Crystal record: LuCo2In (Pmma)

This crystal was derived from YCo2In (Pmma) by replacing Y by Lu.

How was it computed?
Structure relaxed by r2SCAN in the program VASP. Relaxed separately: PBEsol (VASP) and the machine-learned potential PET-OMat-S.

Computing times, on virtual CPUs of a shared Intel Xeon server
Method | k-points | One run
r2SCAN (VASP) | 8×10×6 | not given
r2SCAN (GPAW) | 8×10×6 | 18 min on 8 CPUs
PBEsol (VASP) | 8×10×6 | not given
PET-OMat-S | n/a | under 1 s on 1 CPU
PBEsol+DMFT (w2dynamics) | 10×8×6 | not given
One run is the wall time to compute the 8-atom cell from scratch, at fixed geometry with those k-points, plus any analysis of its bands, orbitals and charges, which differs between methods. DMFT's k-points and times are for primitive cells, which can have fewer atoms, and one run covers its bands and all the iterations of its loop.

r2SCAN tends to overstate a metal's moments. The spins were started parallel, and another order may lie lower.

Where are the atoms?
The crystal is orthorhombic (Pmma). Its primitive cell in JSON:
{"lattice_angstrom": [[4.9176, 0.0, 0.0], [0.0, 3.9744, 0.0], [0.0, 0.0, 7.1372]], "species": ["Co", "Co", "Co", "Co", "Lu", "Lu", "In", "In"], "fractional": [[0.5, 0.5, 0.0], [0.0, 0.5, 0.0], [0.75, 0.0, 0.9127], [0.25, 0.0, 0.0873], [0.75, 0.0, 0.2864], [0.25, 0.0, 0.7136], [0.75, 0.5, 0.642], [0.25, 0.5, 0.358]]}

What does the calculation predict?
Formation energy (eV/atom): r2SCAN gives −0.300, PBEsol gives −0.264, PET-OMat-S gives −0.247
Spin moment per atom (μB): r2SCAN gives 0.79, PBEsol gives 0.54
Volume per atom (Å³): r2SCAN gives 17.44, PBEsol gives 16.61, PET-OMat-S gives 17.25
Bulk modulus (GPa): PET-OMat-S gives 94

It has no band gap in r2SCAN, and the states at the Fermi level are mainly Co d. Dynamical mean-field theory (PBEsol+DMFT in w2dynamics; U = 7.3 eV and J = 0.88 eV on Co d; no 4f states) describes the paramagnet at 600 K. Such results depend on U and J. The paramagnet is a metal whose quasiparticles are damped, so its mass enhancement is rough. It has a mass enhancement of 2.4 and unscreened d moments of up to 0.9 μB.

What is known of its stability?
At 0 K, PET-OMat-S finds no imaginary vibration in a supercell of 32 atoms.